Relaxed structures: SrCaTi2O6

Films of SrCaTi2O6 with (100) faces were cut to different thicknesses. Each has the bulk's composition, and bare surfaces. The in-plane lattice was held at the bulk's, and all atoms relaxed.

The (100) surface of SrCaTi2O6 (I-42m), 5.4 Å film, relaxed in r2SCAN (VASP):
20
Lattice="7.8421 0 0 0 5.4412 0 0 0 17.899" pbc="T T F"
O 2.077 1.453 6.663
O 5.765 3.988 6.663
Sr 0 2.721 7.218
Ca 3.921 2.721 7.448
O 0 0 7.868
Ti 1.988 0.211 7.925
Ti 5.854 5.23 7.925
O 3.921 0 8.005
O 5.847 1.733 8.286
O 1.995 3.709 8.286
O 1.926 0.988 9.613
O 5.916 4.453 9.613
O 0 2.721 9.894
Ti 5.909 2.509 9.974
O 3.921 2.721 10.031
Ti 1.933 2.932 9.974
Ca 0 0 10.451
Sr 3.921 0 10.681
O 5.998 1.268 11.236
O 1.844 4.174 11.236

The (100) surface of SrCaTi2O6 (I-42m), 8.1 Å film, relaxed in r2SCAN (VASP):
30
Lattice="7.8421 0 0 0 5.4412 0 0 0 20.6053" pbc="T T F"
O 2.072 1.629 6.61
O 5.771 3.812 6.61
O 0 0 7.519
Sr 0 2.721 7.482
Ca 3.921 2.721 7.618
O 3.921 0 7.659
Ti 1.971 0.211 7.656
Ti 5.871 5.23 7.656
O 5.843 1.67 8.634
O 1.999 3.771 8.634
O 1.871 1.066 9.278
O 5.971 4.375 9.278
Ca 0 0 10.303
Sr 3.921 0 10.303
O 0 2.721 10.303
Ti 1.943 2.721 10.303
O 3.921 2.721 10.303
Ti 5.899 2.721 10.303
O 5.971 1.066 11.327
O 1.871 4.375 11.327
O 1.999 1.67 11.971
O 5.843 3.771 11.971
O 3.921 0 12.946
Ti 5.871 0.211 12.949
Ti 1.971 5.23 12.949
Ca 3.921 2.721 12.987
O 0 0 13.086
Sr 0 2.721 13.123
O 5.771 1.629 13.995
O 2.072 3.812 13.995

The (100) surface of SrCaTi2O6 (I-42m), 10.8 Å film, relaxed in r2SCAN (VASP):
40
Lattice="7.8421 0 0 0 5.4412 0 0 0 23.3116" pbc="T T F"
O 2.083 1.656 6.597
O 5.759 3.785 6.597
Sr 0 2.721 7.433
O 0 0 7.462
Ca 3.921 2.721 7.592
O 3.921 0 7.664
Ti 1.966 0.244 7.651
Ti 5.876 5.198 7.651
O 5.857 1.656 8.608
O 1.985 3.785 8.608
O 1.853 1.078 9.266
O 5.989 4.363 9.266
Ti 5.897 2.606 10.241
Ti 1.945 2.836 10.241
Sr 3.921 0 10.333
O 0 2.721 10.291
O 3.921 2.721 10.254
Ca 0 0 10.368
O 5.951 1.117 11.391
O 1.891 4.324 11.391
O 2.03 1.604 11.921
O 5.812 3.837 11.921
Ca 3.921 2.721 12.944
O 3.921 0 13.021
Sr 0 2.721 12.979
O 0 0 13.058
Ti 1.976 0.115 13.071
Ti 5.866 5.326 13.071
O 5.774 1.643 14.046
O 2.068 3.799 14.046
O 1.936 1.064 14.703
O 5.906 4.377 14.703
O 0 2.721 15.648
Ca 0 0 15.72
Ti 5.887 2.477 15.661
Ti 1.955 2.964 15.661
O 3.921 2.721 15.85
Sr 3.921 0 15.878
O 6.004 1.065 16.715
O 1.838 4.376 16.715
